Trigonal La2IrTe from first principles

La2IrTe was derived from La2PtSe (R-3m) by replacing Se by Te, then replacing Pt by Ir.

How was it computed?
We optimised the atoms and lattice with plane-wave r2SCAN in our DFT code, keeping the symmetry. We then ran RPA@r2SCAN (VASP) on the result. For comparison we relaxed it with the hybrid HSE06 (our DFT code) and PBEsol (our DFT code).

Computing times, on virtual CPUs of a shared AMD EPYC server
Method | k-points | One run
r2SCAN (our DFT code) | 9×9×9 | 44 s on 1 CPU
r2SCAN (VASP) | 9×9×9 | not given
PBEsol (our DFT code) | 9×9×9 | 36 s on 1 CPU
r2SCAN+rVV10 (our DFT code) | 9×9×9 | 76 s on 1 CPU
HSE06 (our DFT code) | 7×7×7 | 41 s on 4 CPUs
HSE03 (our DFT code) | 7×7×7 | 30 s on 4 CPUs
RPA@r2SCAN (VASP) | n/a | not given
One run is the wall time to compute the 4-atom cell from scratch, at fixed geometry with those k-points, plus any analysis of its bands, orbitals and charges, which differs between methods. The RPA's time for a cell covers about twenty starts of its program, on the primitive cell and several k-meshes, which count as one run.

The RPA's numerical error is about 5 meV per atom in a crystal with a clear gap and 15 in one without, or at times three times that, so it doesn't resolve smaller differences. The Fermi velocity is from interpolated bands, which at times puts it 10 to 20% too low. HSE06 tends to make a metal's bands too wide and its moments too large, so a GGA is often nearer to measurement. The density of states is a broadened average over interpolated bands, and can be 20% or more from the value at the Fermi level itself.

Where are the atoms?
The crystal is trigonal, R-3m (No. 166, hexagonal axes), with a = 4.301 Å, c = 22.737 Å. Its sites are Te 3b (0, 0, 1/2); La 6c (0, 0, 0.2639); Ir 3a (0, 0, 0).

What does the calculation predict?
Property | r2SCAN | HSE06 | PBEsol | RPA@r2SCAN
Formation energy (eV/atom) | −1.325 | −1.289 | −1.086 | −1.139
Volume per atom (Å³) | 30.36 | 30.11 | 29.07 | n/a
Bulk modulus (GPa) | n/a | 67 | 71 | n/a
Density of states at E_F (states/eV per atom) | 0.65 | 0.60 | 0.61 | n/a
Shear modulus (GPa) | n/a | 31 | 31 | n/a
Debye temperature from elasticity (K) | n/a | 206 | 205 | n/a
Highest phonon at Γ (cm⁻¹) | 151 | 153 | 150 | n/a
Mean Fermi velocity (10⁵ m/s) | 4.2 | 4.4 | 4.5 | n/a

It has no band gap in r2SCAN. It has none in HSE06 or HSE03 either.

What is known of its stability?
At 0 K, r2SCAN finds no imaginary vibration at the zone centre.